Relaxed structures: LiScAuAl

In LiScAuAl, one Sc atom in 8 was replaced by Yb or Lu. All runs used one cell of 32 atoms, in which the atoms and the lattice relaxed.

LiScAuAl (F-43m), relaxed in optPBE-vdW (VASP):
{"group": "F-43m", "cell": {"a": 6.449}, "sites": [["Al", "4c", 0.25, 0.25, 0.25], ["Au", "4b", 0, 0, 0.5], ["Li", "4a", 0, 0, 0], ["Sc", "4d", 0.25, 0.25, 0.75]]}

Yb substituting for Sc in LiScAuAl (F-43m), 1 in 8, relaxed in r2SCAN (VASP):
{"group": "F-43m", "cell": {"a": 12.863}, "sites": [["Al", "4a", 0, 0, 0], ["Al", "4b", 0, 0, 0.5], ["Al", "24g", 0.0022, 0.25, 0.25], ["Au", "16e", 0.1221, 0.1221, 0.8779], ["Au", "16e", 0.1252, 0.1252, 0.3748], ["Li", "16e", 0.1238, 0.1238, 0.1238], ["Li", "16e", 0.1261, 0.1261, 0.6261], ["Sc", "4c", 0.25, 0.25, 0.25], ["Sc", "24f", 0, 0, 0.2506], ["Yb", "4d", 0.25, 0.25, 0.75]]}

Yb substituting for Sc in LiScAuAl (F-43m), 1 in 8, relaxed in PBEsol (VASP):
{"group": "F-43m", "cell": {"a": 12.789}, "sites": [["Al", "4a", 0, 0, 0], ["Al", "4b", 0, 0, 0.5], ["Al", "24g", 0.002, 0.25, 0.25], ["Au", "16e", 0.1223, 0.1223, 0.8777], ["Au", "16e", 0.1252, 0.1252, 0.3748], ["Li", "16e", 0.1244, 0.1244, 0.1244], ["Li", "16e", 0.1255, 0.1255, 0.6255], ["Sc", "4c", 0.25, 0.25, 0.25], ["Sc", "24f", 0, 0, 0.2504], ["Yb", "4d", 0.25, 0.25, 0.75]]}

Yb substituting for Sc in LiScAuAl (F-43m), 1 in 8, relaxed in optPBE-vdW (VASP):
{"group": "F-43m", "cell": {"a": 12.968}, "sites": [["Al", "4a", 0, 0, 0], ["Al", "4b", 0, 0, 0.5], ["Al", "24g", 0.0023, 0.25, 0.25], ["Au", "16e", 0.1217, 0.1217, 0.8783], ["Au", "16e", 0.1252, 0.1252, 0.3748], ["Li", "16e", 0.1243, 0.1243, 0.1243], ["Li", "16e", 0.1256, 0.1256, 0.6256], ["Sc", "4c", 0.25, 0.25, 0.25], ["Sc", "24f", 0, 0, 0.2506], ["Yb", "4d", 0.25, 0.25, 0.75]]}

Lu substituting for Sc in LiScAuAl (F-43m), 1 in 8, relaxed in r2SCAN (VASP):
{"group": "F-43m", "cell": {"a": 12.842}, "sites": [["Al", "4a", 0, 0, 0], ["Al", "4b", 0, 0, 0.5], ["Al", "24g", 0.001, 0.25, 0.25], ["Au", "16e", 0.123, 0.123, 0.877], ["Au", "16e", 0.1249, 0.1249, 0.3751], ["Li", "16e", 0.123, 0.123, 0.623], ["Li", "16e", 0.1242, 0.1242, 0.1242], ["Lu", "4d", 0.25, 0.25, 0.75], ["Sc", "4c", 0.25, 0.25, 0.25], ["Sc", "24f", 0, 0, 0.25]]}

Lu substituting for Sc in LiScAuAl (F-43m), 1 in 8, relaxed in PBEsol (VASP):
{"group": "F-43m", "cell": {"a": 12.769}, "sites": [["Al", "4a", 0, 0, 0], ["Al", "4b", 0, 0, 0.5], ["Al", "24g", 0.001, 0.25, 0.25], ["Au", "16e", 0.1231, 0.1231, 0.8769], ["Au", "16e", 0.1249, 0.1249, 0.3751], ["Li", "16e", 0.123, 0.123, 0.623], ["Li", "16e", 0.1247, 0.1247, 0.1247], ["Lu", "4d", 0.25, 0.25, 0.75], ["Sc", "4c", 0.25, 0.25, 0.25], ["Sc", "24f", 0, 0, 0.2499]]}

Lu substituting for Sc in LiScAuAl (F-43m), 1 in 8, relaxed in optPBE-vdW (VASP):
{"group": "F-43m", "cell": {"a": 12.939}, "sites": [["Al", "4a", 0, 0, 0], ["Al", "4b", 0, 0, 0.5], ["Al", "24g", 0.001, 0.25, 0.25], ["Au", "16e", 0.1229, 0.1229, 0.8771], ["Au", "16e", 0.1249, 0.1249, 0.3751], ["Li", "16e", 0.1229, 0.1229, 0.6229], ["Li", "16e", 0.1247, 0.1247, 0.1247], ["Lu", "4d", 0.25, 0.25, 0.75], ["Sc", "4c", 0.25, 0.25, 0.25], ["Sc", "24f", 0, 0, 0.2499]]}
